Relaxed structures: TaTcIrAl

The amount of Nb in TaTcIrAl was varied, by putting it in place of one Ta atom in cells of 32 and 16 atoms. In each cell the atoms and the lattice relaxed.

TaTcIrAl (F-43m), relaxed in r2SCAN+SOC:
{"group": "F-43m", "cell": {"a": 6.195}, "sites": [["Al", "4b", 0, 0, 0.5], ["Ir", "4d", 0.25, 0.25, 0.75], ["Ta", "4a", 0, 0, 0], ["Tc", "4c", 0.25, 0.25, 0.25]]}

TaTcIrAl (F-43m), relaxed in HSE06:
{"group": "F-43m", "cell": {"a": 6.179}, "sites": [["Al", "4b", 0, 0, 0.5], ["Ir", "4d", 0.25, 0.25, 0.75], ["Ta", "4a", 0, 0, 0], ["Tc", "4c", 0.25, 0.25, 0.25]]}

Nb substituting for Ta in TaTcIrAl (F-43m), 12.5% Nb, relaxed in r2SCAN:
{"group": "F-43m", "cell": {"a": 12.396}, "sites": [["Al", "4c", 0.25, 0.25, 0.25], ["Al", "4d", 0.25, 0.25, 0.75], ["Al", "24f", 0, 0, 0.25], ["Ir", "16e", 0.125, 0.125, 0.375], ["Ir", "16e", 0.1254, 0.1254, 0.8746], ["Nb", "4a", 0, 0, 0], ["Ta", "4b", 0, 0, 0.5], ["Ta", "24g", 0, 0.25, 0.75], ["Tc", "16e", 0.125, 0.125, 0.125], ["Tc", "16e", 0.125, 0.125, 0.625]]}

Nb substituting for Ta in TaTcIrAl (F-43m), 12.5% Nb, relaxed in PBEsol:
{"group": "F-43m", "cell": {"a": 12.348}, "sites": [["Al", "4c", 0.25, 0.25, 0.25], ["Al", "4d", 0.25, 0.25, 0.75], ["Al", "24f", 0, 0, 0.2499], ["Ir", "16e", 0.125, 0.125, 0.375], ["Ir", "16e", 0.1253, 0.1253, 0.8747], ["Nb", "4a", 0, 0, 0], ["Ta", "4b", 0, 0, 0.5], ["Ta", "24g", 0, 0.25, 0.75], ["Tc", "16e", 0.1249, 0.1249, 0.1249], ["Tc", "16e", 0.125, 0.125, 0.625]]}

Nb substituting for Ta in TaTcIrAl (F-43m), 12.5% Nb, relaxed in r2SCAN+SOC:
{"group": "F-43m", "cell": {"a": 12.393}, "sites": [["Al", "4c", 0.25, 0.25, 0.25], ["Al", "4d", 0.25, 0.25, 0.75], ["Al", "24f", 0, 0, 0.25], ["Ir", "16e", 0.125, 0.125, 0.375], ["Ir", "16e", 0.1254, 0.1254, 0.8746], ["Nb", "4a", 0, 0, 0], ["Ta", "4b", 0, 0, 0.5], ["Ta", "24g", 0, 0.25, 0.75], ["Tc", "16e", 0.125, 0.125, 0.125], ["Tc", "16e", 0.125, 0.125, 0.625]]}

Nb substituting for Ta in TaTcIrAl (F-43m), 12.5% Nb, relaxed in HSE06:
{"group": "F-43m", "cell": {"a": 12.358}, "sites": [["Al", "4c", 0.25, 0.25, 0.25], ["Al", "4d", 0.25, 0.25, 0.75], ["Al", "24f", 0, 0, 0.2499], ["Ir", "16e", 0.125, 0.125, 0.375], ["Ir", "16e", 0.1252, 0.1252, 0.8748], ["Nb", "4a", 0, 0, 0], ["Ta", "4b", 0, 0, 0.5], ["Ta", "24g", 0, 0.25, 0.75], ["Tc", "16e", 0.1249, 0.1249, 0.1249], ["Tc", "16e", 0.125, 0.125, 0.625]]}

Nb substituting for Ta in TaTcIrAl (F-43m), 25% Nb, relaxed in r2SCAN:
{"group": "P-43m", "cell": {"a": 6.199}, "sites": [["Al", "1b", 0.5, 0.5, 0.5], ["Al", "3d", 0, 0, 0.5], ["Ir", "4e", 0.2507, 0.2507, 0.2507], ["Nb", "1a", 0, 0, 0], ["Ta", "3c", 0, 0.5, 0.5], ["Tc", "4e", 0.2499, 0.2499, 0.7501]]}

Nb substituting for Ta in TaTcIrAl (F-43m), 25% Nb, relaxed in PBEsol:
{"group": "P-43m", "cell": {"a": 6.174}, "sites": [["Al", "1b", 0.5, 0.5, 0.5], ["Al", "3d", 0, 0, 0.5], ["Ir", "4e", 0.2506, 0.2506, 0.2506], ["Nb", "1a", 0, 0, 0], ["Ta", "3c", 0, 0.5, 0.5], ["Tc", "4e", 0.2498, 0.2498, 0.7502]]}

Nb substituting for Ta in TaTcIrAl (F-43m), 25% Nb, relaxed in r2SCAN+SOC:
{"group": "P-43m", "cell": {"a": 6.197}, "sites": [["Al", "1b", 0.5, 0.5, 0.5], ["Al", "3d", 0, 0, 0.5], ["Ir", "4e", 0.2508, 0.2508, 0.2508], ["Nb", "1a", 0, 0, 0], ["Ta", "3c", 0, 0.5, 0.5], ["Tc", "4e", 0.2499, 0.2499, 0.7501]]}

Nb substituting for Ta in TaTcIrAl (F-43m), 25% Nb, relaxed in HSE06:
{"group": "P-43m", "cell": {"a": 6.179}, "sites": [["Al", "1b", 0.5, 0.5, 0.5], ["Al", "3d", 0, 0, 0.5], ["Ir", "4e", 0.2504, 0.2504, 0.2504], ["Nb", "1a", 0, 0, 0], ["Ta", "3c", 0, 0.5, 0.5], ["Tc", "4e", 0.2498, 0.2498, 0.7502]]}
